Relaxed structures: BaSrTi2O6

In BaSrTi2O6, every Sr atom was replaced by Ca, Sn or Pb. Each began in the structure of BaSrTi2O6, and the atoms and the lattice relaxed within its symmetry.

BaSrTi2O6 (Cm), relaxed in PBE (CP2K):
{"group": "Cm", "cell": {"a": 5.702, "b": 5.676, "c": 8.051, "beta": 90.4}, "sites": [["Ba", "2a", 0.0006, 0, 0.9992], ["O", "2a", 0.4817, 0, 0.5074], ["O", "2a", 0.4899, 0, 0.0132], ["O", "4b", 0.2325, 0.2528, 0.7479], ["O", "4b", 0.2343, 0.2534, 0.2658], ["Sr", "2a", 0.0076, 0, 0.4969], ["Ti", "2a", 0.0131, 0.5, 0.7361], ["Ti", "2a", 0.0157, 0.5, 0.2486]]}

BaCaTi2O6 (started in Cm), unstable to distortion according to a learned potential, relaxed in PBEsol (ABINIT) (doubtful: it relaxed to a cell whose proportions differ from the given one's by over 8%):
{"group": "Amm2", "cell": {"a": 7.764, "b": 5.548, "c": 5.601}, "sites": [["Ba", "2a", 0, 0, 0.9986], ["Ca", "2b", 0.5, 0, 0.0424], ["O", "2a", 0, 0, 0.4871], ["O", "2b", 0.5, 0, 0.4685], ["O", "8f", 0.2625, 0.249, 0.2308], ["Ti", "4c", 0.2574, 0, 0.5112]]}

BaSnTi2O6 (Amm2), unstable to distortion according to a learned potential, relaxed in r2SCAN (VASP):
{"group": "Amm2", "cell": {"a": 7.817, "b": 5.671, "c": 5.819}, "sites": [["Ba", "2a", 0, 0, 0.9992], ["O", "2a", 0, 0, 0.4831], ["O", "2b", 0.5, 0, 0.4542], ["O", "8f", 0.2535, 0.2491, 0.2204], ["Sn", "2b", 0.5, 0, 0.0828], ["Ti", "4c", 0.2519, 0, 0.5207]]}

BaSnTi2O6 (Amm2), unstable to distortion according to a learned potential, relaxed in PBEsol (ABINIT):
{"group": "Amm2", "cell": {"a": 7.788, "b": 5.624, "c": 5.751}, "sites": [["Ba", "2a", 0, 0, 0.9992], ["O", "2a", 0, 0, 0.4832], ["O", "2b", 0.5, 0, 0.4572], ["O", "8f", 0.2533, 0.2489, 0.2225], ["Sn", "2b", 0.5, 0, 0.0741], ["Ti", "4c", 0.252, 0, 0.5193]]}

BaSnTi2O6 (started in Amm2), unstable to distortion according to a learned potential, relaxed in PBE (CP2K):
{"group": "Cm", "cell": {"a": 5.973, "b": 5.78, "c": 7.837, "beta": 90.0}, "sites": [["Ba", "2a", 0.0017, 0, 0.0028], ["O", "2a", 0.4532, 0, 0.5029], ["O", "2a", 0.4797, 0, 0.0029], ["O", "4b", 0.2188, 0.254, 0.2562], ["O", "4b", 0.2188, 0.2541, 0.7498], ["Sn", "2a", 0.0788, 0, 0.5027], ["Ti", "2a", 0.0268, 0.5, 0.2551], ["Ti", "2a", 0.0268, 0.5, 0.7506]]}

BaPbTi2O6 (Cm), relaxed in PBE (CP2K):
{"group": "Cm", "cell": {"a": 5.881, "b": 5.772, "c": 7.9, "beta": 90.01}, "sites": [["Ba", "2a", 0.0025, 0, 0.0029], ["O", "2a", 0.4651, 0, 0.5029], ["O", "2a", 0.482, 0, 0.0029], ["O", "4b", 0.2248, 0.2555, 0.2558], ["O", "4b", 0.2248, 0.2555, 0.7501], ["Pb", "2a", 0.0452, 0, 0.5028], ["Ti", "2a", 0.024, 0.5, 0.2556], ["Ti", "2a", 0.0241, 0.5, 0.75]]}

BaCaTi2O6 (Cm), held on the lattice of BaSrTi2O6, relaxed in PBEsol (ABINIT):
{"group": "Cm", "cell": {"a": 5.579, "b": 5.57, "c": 7.873, "beta": 90.13}, "sites": [["Ba", "2a", 0.4984, 0.5, 0], ["Ca", "2a", 0.0413, 0, 0.4964], ["O", "2a", 0.4709, 0, 0.5046], ["O", "2a", 0.4888, 0, 0.0092], ["O", "4b", 0.2295, 0.2486, 0.7435], ["O", "4b", 0.2318, 0.249, 0.2688], ["Ti", "2a", 0.009, 0.5, 0.7389], ["Ti", "2a", 0.0112, 0.5, 0.2551]]}

BaCaTi2O6 (Cm), held on the lattice of BaSrTi2O6, relaxed in PBE (CP2K):
{"group": "Cm", "cell": {"a": 5.707, "b": 5.68, "c": 8.042, "beta": 90.39}, "sites": [["Ba", "2a", 0.4999, 0.5, 0.9983], ["Ca", "2a", 0.041, 0, 0.492], ["O", "2a", 0.4687, 0, 0.506], ["O", "2a", 0.489, 0, 0.0156], ["O", "4b", 0.226, 0.2509, 0.7438], ["O", "4b", 0.2303, 0.2515, 0.272], ["Ti", "2a", 0.0133, 0.5, 0.7325], ["Ti", "2a", 0.0177, 0.5, 0.2528]]}
